Relaxed structures: MgRuNiAl

Films of MgRuNiAl with (110) faces were cut to different thicknesses. Each has the bulk's composition, and bare surfaces. The in-plane lattice was held at the bulk's, and all atoms relaxed.

MgRuNiAl (F-43m), relaxed in r2SCAN+rVV10:
{"group": "F-43m", "cell": {"a": 5.936}, "sites": [["Al", "4b", 0, 0, 0.5], ["Mg", "4a", 0, 0, 0], ["Ni", "4c", 0.25, 0.25, 0.25], ["Ru", "4d", 0.25, 0.25, 0.75]]}

The (110) surface of MgRuNiAl (F-43m), 4.2 Å film, relaxed in r2SCAN:
8
Lattice="5.9507 0 0 0 4.2078 0 0 0 15.1005" pbc="T T F"
Mg 2.942 2.104 5.991
Al 0.028 2.104 6.444
Ru 1.332 0 6.831
Ni 4.624 0 6.777
Ni 1.649 2.104 8.323
Ru 4.307 2.104 8.269
Al 3.003 0 8.656
Mg 5.918 0 9.11

The (110) surface of MgRuNiAl (F-43m), 4.2 Å film, relaxed in PBEsol:
8
Lattice="5.941 0 0 0 4.2009 0 0 0 15.1005" pbc="T T F"
Mg 2.939 2.1 5.975
Al 0.024 2.1 6.428
Ru 1.323 0 6.844
Ni 4.626 0 6.801
Ni 1.656 2.1 8.299
Ru 4.294 2.1 8.257
Al 2.994 0 8.672
Mg 5.909 0 9.126

The (110) surface of MgRuNiAl (F-43m), 4.2 Å film, relaxed in r2SCAN+rVV10:
8
Lattice="5.9357 0 0 0 4.1972 0 0 0 15.1005" pbc="T T F"
Mg 2.936 2.099 5.979
Al 0.027 2.099 6.428
Ru 1.331 0 6.84
Ni 4.61 0 6.783
Ni 1.642 2.099 8.317
Ru 4.299 2.099 8.261
Al 2.995 0 8.673
Mg 5.903 0 9.122

The (110) surface of MgRuNiAl (F-43m), 8.4 Å film, relaxed in r2SCAN:
16
Lattice="5.9507 0 0 0 4.2078 0 0 0 19.3014" pbc="T T F"
Mg 2.998 2.104 6.154
Al 0.042 2.104 6.533
Ru 1.432 0 6.601
Ni 4.542 0 6.675
Ru 4.406 2.104 8.484
Al 2.932 0 8.626
Ni 1.497 2.104 8.563
Mg 0.003 0 8.698
Mg 2.979 2.104 10.603
Ni 4.472 0 10.739
Al 5.907 2.104 10.676
Ru 1.431 0 10.817
Ni 1.567 2.104 12.627
Ru 4.408 2.104 12.7
Al 3.017 0 12.769
Mg 0.023 0 13.148

The (110) surface of MgRuNiAl (F-43m), 8.4 Å film, relaxed in PBEsol:
16
Lattice="5.941 0 0 0 4.2009 0 0 0 19.3014" pbc="T T F"
Mg 3.001 2.1 6.09
Al 0.049 2.1 6.514
Ru 1.444 0 6.624
Ni 4.526 0 6.704
Ru 4.384 2.1 8.448
Ni 1.498 2.1 8.544
Mg 0.003 0 8.714
Al 2.919 0 8.653
Mg 2.973 2.1 10.588
Al 5.889 2.1 10.648
Ni 4.469 0 10.757
Ru 1.413 0 10.853
Ni 1.555 2.1 12.597
Ru 4.414 2.1 12.678
Al 3.019 0 12.787
Mg 0.031 0 13.211

The (110) surface of MgRuNiAl (F-43m), 8.4 Å film, relaxed in r2SCAN+rVV10:
16
Lattice="5.9357 0 0 0 4.1972 0 0 0 19.3014" pbc="T T F"
Mg 2.996 2.099 6.137
Al 0.042 2.099 6.53
Ru 1.435 0 6.61
Ni 4.526 0 6.683
Ru 4.392 2.099 8.483
Al 2.923 0 8.635
Ni 1.492 2.099 8.563
Mg 0.002 0 8.7
Mg 2.97 2.099 10.601
Ni 4.46 0 10.738
Al 5.89 2.099 10.666
Ru 1.424 0 10.819
Ni 1.559 2.099 12.619
Ru 4.403 2.099 12.691
Al 3.01 0 12.772
Mg 0.028 0 13.165

The (110) surface of MgRuNiAl (F-43m), 12.6 Å film, relaxed in r2SCAN:
24
Lattice="5.9507 0 0 0 4.2078 0 0 0 23.5023" pbc="T T F"
Mg 3.004 2.104 6.174
Ru 1.432 0 6.583
Al 0.039 2.104 6.557
Ni 4.544 0 6.658
Ru 4.404 2.104 8.518
Al 2.944 0 8.599
Ni 1.512 2.104 8.577
Mg 5.949 0 8.682
Ru 1.495 0 10.73
Ni 4.444 0 10.716
Mg 2.977 2.104 10.683
Al 5.937 2.104 10.666
Mg 0.001 0 12.819
Al 2.961 0 12.836
Ni 1.468 2.104 12.786
Ru 4.47 2.104 12.773
Mg 2.974 2.104 14.821
Ni 4.488 0 14.925
Al 5.92 2.104 14.904
Ru 1.429 0 14.984
Ni 1.569 2.104 16.845
Al 3.014 0 16.945
Ru 4.407 2.104 16.92
Mg 0.028 0 17.328

The (110) surface of MgRuNiAl (F-43m), 12.6 Å film, relaxed in PBEsol:
24
Lattice="5.941 0 0 0 4.2009 0 0 0 23.5023" pbc="T T F"
Mg 3.005 2.1 6.127
Al 0.044 2.1 6.549
Ru 1.437 0 6.604
Ni 4.535 0 6.683
Ru 4.384 2.1 8.497
Al 2.936 0 8.615
Ni 1.515 2.1 8.572
Mg 5.937 0 8.696
Ru 1.492 0 10.74
Ni 4.434 0 10.726
Mg 2.972 2.1 10.676
Al 5.924 2.1 10.656
Mg 0.002 0 12.827
Al 2.953 0 12.847
Ni 1.464 2.1 12.776
Ru 4.462 2.1 12.762
Mg 2.967 2.1 14.806
Ni 4.485 0 14.93
Al 5.907 2.1 14.888
Ru 1.414 0 15.006
Ni 1.565 2.1 16.819
Ru 4.408 2.1 16.898
Al 3.015 0 16.954
Mg 0.034 0 17.375

The (110) surface of MgRuNiAl (F-43m), 12.6 Å film, relaxed in r2SCAN+rVV10:
24
Lattice="5.9357 0 0 0 4.1972 0 0 0 23.5023" pbc="T T F"
Mg 3 2.099 6.166
Ru 1.432 0 6.597
Al 0.039 2.099 6.56
Ni 4.531 0 6.67
Ru 4.391 2.099 8.522
Al 2.937 0 8.609
Ni 1.509 2.099 8.582
Mg 5.933 0 8.689
Ru 1.49 0 10.733
Ni 4.432 0 10.719
Mg 2.968 2.099 10.685
Al 5.92 2.099 10.667
Mg 0 0 12.818
Al 2.952 0 12.836
Ni 1.464 2.099 12.783
Ru 4.458 2.099 12.769
Mg 2.965 2.099 14.814
Ni 4.476 0 14.92
Al 5.905 2.099 14.893
Ru 1.423 0 14.98
Ni 1.563 2.099 16.832
Al 3.006 0 16.943
Ru 4.4 2.099 16.906
Mg 0.032 0 17.336

The (110) surface of MgRuNiAl (F-43m), 16.8 Å film, relaxed in r2SCAN:
32
Lattice="5.9507 0 0 0 4.2078 0 0 0 27.7032" pbc="T T F"
Mg 3.006 2.104 6.174
Ru 1.432 0 6.579
Al 0.038 2.104 6.552
Ni 4.544 0 6.657
Ru 4.41 2.104 8.516
Al 2.945 0 8.591
Ni 1.513 2.104 8.571
Mg 0.002 0 8.676
Ru 1.497 0 10.719
Ni 4.446 0 10.704
Mg 2.981 2.104 10.682
Al 5.938 2.104 10.678
Al 2.972 0 12.816
Mg 5.942 0 12.805
Ni 1.483 2.104 12.791
Ru 4.456 2.104 12.794
Ru 1.481 0 14.91
Ni 4.458 0 14.912
Mg 2.967 2.104 14.898
Al 5.947 2.104 14.887
Mg 0.006 0 17.021
Al 2.962 0 17.026
Ni 1.471 2.104 16.999
Ru 4.472 2.104 16.984
Mg 2.977 2.104 19.027
Ni 4.489 0 19.132
Al 5.92 2.104 19.112
Ru 1.434 0 19.188
Ni 1.569 2.104 21.046
Ru 4.408 2.104 21.125
Al 3.014 0 21.152
Mg 0.031 0 21.529

The (110) surface of MgRuNiAl (F-43m), 16.8 Å film, relaxed in PBEsol:
32
Lattice="5.941 0 0 0 4.2009 0 0 0 27.7032" pbc="T T F"
Mg 3.006 2.1 6.139
Al 0.042 2.1 6.549
Ru 1.434 0 6.601
Ni 4.535 0 6.683
Ru 4.393 2.1 8.505
Al 2.938 0 8.608
Ni 1.515 2.1 8.572
Mg 0 0 8.693
Ru 1.494 0 10.73
Ni 4.438 0 10.716
Mg 2.977 2.1 10.682
Al 5.926 2.1 10.676
Al 2.967 0 12.822
Mg 5.933 0 12.811
Ni 1.48 2.1 12.789
Ru 4.449 2.1 12.791
Ru 1.479 0 14.913
Ni 4.451 0 14.914
Mg 2.962 2.1 14.892
Al 5.937 2.1 14.881
Mg 0.007 0 17.022
Al 2.956 0 17.028
Ni 1.467 2.1 16.987
Ru 4.465 2.1 16.973
Mg 2.971 2.1 19.01
Ni 4.486 0 19.131
Al 5.908 2.1 19.095
Ru 1.423 0 19.199
Ni 1.565 2.1 21.02
Ru 4.405 2.1 21.102
Al 3.013 0 21.154
Mg 0.035 0 21.564

The (110) surface of MgRuNiAl (F-43m), 16.8 Å film, relaxed in r2SCAN+rVV10:
32
Lattice="5.9357 0 0 0 4.1972 0 0 0 27.7032" pbc="T T F"
Mg 3.002 2.099 6.172
Ru 1.433 0 6.597
Al 0.038 2.099 6.56
Ni 4.532 0 6.673
Ru 4.397 2.099 8.526
Al 2.938 0 8.607
Ni 1.51 2.099 8.582
Mg 0.001 0 8.688
Ru 1.492 0 10.728
Ni 4.435 0 10.713
Mg 2.973 2.099 10.689
Al 5.921 2.099 10.683
Al 2.964 0 12.819
Mg 5.927 0 12.808
Ni 1.478 2.099 12.793
Ru 4.444 2.099 12.795
Ru 1.477 0 14.908
Ni 4.446 0 14.91
Mg 2.959 2.099 14.895
Al 5.932 2.099 14.885
Mg 0.005 0 17.014
Al 2.954 0 17.02
Ni 1.467 2.099 16.991
Ru 4.46 2.099 16.975
Mg 2.969 2.099 19.015
Ni 4.478 0 19.121
Al 5.906 2.099 19.096
Ru 1.429 0 19.178
Ni 1.564 2.099 21.03
Al 3.006 0 21.144
Ru 4.401 2.099 21.106
Mg 0.034 0 21.531
